Relaxed structures: Sr2ZrTiO6

Biaxial strain was applied to Sr2ZrTiO6 in the (110) plane. Positive strain is tensile. The atoms and the rest of the lattice relaxed, so that the only stress is the imposed one.

Sr2ZrTiO6 (I4/m), -3% biaxial strain in the (110) plane, relaxed in PBEsol (VASP):
{"group": "C2/m", "cell": {"a": 7.707, "b": 7.842, "c": 5.579, "beta": 133.41}, "sites": [["O", "4g", 0, 0.2422, 0], ["O", "4i", 0.1936, 0, 0.9034], ["O", "4i", 0.2125, 0.5, 0.5128], ["Sr", "4h", 0, 0.2474, 0.5], ["Ti", "2a", 0, 0, 0], ["Zr", "2b", 0, 0.5, 0]]}

Sr2ZrTiO6 (I4/m), -1.5% biaxial strain in the (110) plane, relaxed in PBEsol (VASP):
{"group": "C2/m", "cell": {"a": 7.827, "b": 7.963, "c": 5.597, "beta": 134.22}, "sites": [["O", "4g", 0, 0.2425, 0], ["O", "4i", 0.1955, 0, 0.9067], ["O", "4i", 0.2124, 0.5, 0.514], ["Sr", "4h", 0, 0.2487, 0.5], ["Ti", "2a", 0, 0, 0], ["Zr", "2b", 0, 0.5, 0]]}

Sr2ZrTiO6 (I4/m), +1.5% biaxial strain in the (110) plane, relaxed in PBEsol (VASP):
{"group": "C2/m", "cell": {"a": 7.878, "b": 8.206, "c": 5.631, "beta": 134.26}, "sites": [["O", "4g", 0, 0.2435, 0], ["O", "4i", 0.1955, 0, 0.9074], ["O", "4i", 0.2126, 0.5, 0.5145], ["Sr", "4h", 0, 0.2489, 0.5], ["Ti", "2a", 0, 0, 0], ["Zr", "2b", 0, 0.5, 0]]}

Sr2ZrTiO6 (I4/m), +3% biaxial strain in the (110) plane, relaxed in PBEsol (VASP):
{"group": "C2/m", "cell": {"a": 7.819, "b": 8.327, "c": 5.647, "beta": 133.56}, "sites": [["O", "4g", 0, 0.2441, 0], ["O", "4i", 0.1944, 0, 0.9061], ["O", "4i", 0.2129, 0.5, 0.5137], ["Sr", "4h", 0, 0.2478, 0.5], ["Ti", "2a", 0, 0, 0], ["Zr", "2b", 0, 0.5, 0]]}

Sr2ZrTiO6 (I4/m), +3% biaxial strain in the (110) plane, other dimensions held, relaxed in PBEsol (VASP):
{"group": "C2/m", "cell": {"a": 7.946, "b": 8.327, "c": 5.703, "beta": 134.15}, "sites": [["O", "4g", 0, 0.244, 0], ["O", "4i", 0.1989, 0, 0.9147], ["O", "4i", 0.2157, 0.5, 0.5139], ["Sr", "4h", 0, 0.2489, 0.5], ["Ti", "2a", 0, 0, 0], ["Zr", "2b", 0, 0.5, 0]]}
